Tetragonal LuY2Cu from first principles

LuY2Cu was modelled from LaY2Cu (P4/mmm) by replacing La by Lu.

Method
We optimised the atoms and lattice with plane-wave r2SCAN in our DFT code, keeping the symmetry. For comparison we relaxed it with PBEsol (our DFT code).

Computing times, on virtual CPUs of a shared AMD EPYC server
Method | k-points | One run
r2SCAN (our DFT code) | 10×10×4 | 45 s on 1 CPU
PBEsol (our DFT code) | 10×10×4 | 24 s on 1 CPU
TM (VASP) | 10×10×4 | not given
SCAN (GPAW) | 10×10×4 | not given
HSE06 (our DFT code) | 8×8×3 | 61 s on 2 CPUs
One run is the wall time to compute the 4-atom cell from scratch, at fixed geometry with those k-points, plus any analysis of its bands, orbitals and charges, which differs between methods.

The plasma energy is the unscreened one, from the bands' slopes on the Fermi surface, which was sampled on a fine grid of its own, and not on the k-mesh. It is not the plasmon's energy, which is shifted by transitions between bands. Among metals that have been measured, Drude fits to optical data mostly come within 10% of such values for simple and noble metals. They are up to about 40% lower for transition metals and their compounds, and lower still for strongly correlated ones. The mean over directions is a root mean square, and can be far from the value in any one direction: here the values in the basal plane and along c differ by a factor of up to 1.8. The resistivity is only the part that phonons cause in a perfect, ordered crystal, by the Boltzmann equation with harmonic phonons and no thermal expansion. In tests, half of 74 compounds measured 1.1 to 2 times r2SCAN's value, or 1.2 to 2.1 times PBEsol's, in part from their defects. A quarter measured more, carbides often several times as much, and a few about a third less than was computed. With a mean free path under about 3 nm a real metal's resistivity begins to saturate. That is left out, and may be why PBEsol puts titanium's and vanadium's about 25% high. Vanadium's is 60% high in r2SCAN, which makes its coupling too strong. The mean over directions is the inverse of the mean conductivity, and is near a polycrystal's value.

Structure
The crystal is tetragonal (P4/mmm). Its primitive cell in JSON:
{"lattice_angstrom": [[3.4634, 0.0, 0.0], [0.0, 3.4634, 0.0], [0.0, 0.0, 8.7545]], "species": ["Cu", "Y", "Y", "Lu"], "fractional": [[0.0, 0.0, 0.5], [0.5, 0.5, 0.303], [0.5, 0.5, 0.697], [0.0, 0.0, 0.0]]}

Properties
Formation energy (eV/atom): r2SCAN gives −0.062, PBEsol gives −0.061
Volume per atom (Å³): r2SCAN gives 26.25, PBEsol gives 24.78
Resistivity from phonons at 300 K (mean over directions), in μΩ cm: r2SCAN gives 95.4, PBEsol gives 54.2
Drude plasma energy (mean over directions), in eV: r2SCAN gives 3.47, PBEsol gives 3.71

It has no band gap in r2SCAN, and the states at the Fermi level are mainly Y d and Lu d. It has none in HSE06 either.

Stability
At 0 K, r2SCAN finds no imaginary vibration in a supercell of 128 atoms.